Relaxed structures: MnPd

In MnPd, every Pd atom was replaced by Zn, Pt or Au. Each began in the structure of MnPd, and the atoms and the lattice relaxed within its symmetry.

MnZn (Pm-3m), spin-polarized, not the ground state, relaxed in LDA (VASP):
{"group": "Pm-3m", "cell": {"a": 2.902}, "sites": [["Mn", "1a", 0, 0, 0], ["Zn", "1b", 0.5, 0.5, 0.5]]}

MnPt (Pm-3m), spin-polarized, unstable to distortion according to a learned potential, relaxed in LDA (VASP):
{"group": "Pm-3m", "cell": {"a": 3.015}, "sites": [["Mn", "1a", 0, 0, 0], ["Pt", "1b", 0.5, 0.5, 0.5]]}

MnAu (Pm-3m), spin-polarized, relaxed in LDA (VASP):
{"group": "Pm-3m", "cell": {"a": 3.091}, "sites": [["Au", "1b", 0.5, 0.5, 0.5], ["Mn", "1a", 0, 0, 0]]}

MnAu (Pm-3m), held on the lattice of MnPd, spin-polarized, relaxed in LDA (VASP):
{"group": "Pm-3m", "cell": {"a": 3.002}, "sites": [["Au", "1b", 0.5, 0.5, 0.5], ["Mn", "1a", 0, 0, 0]]}
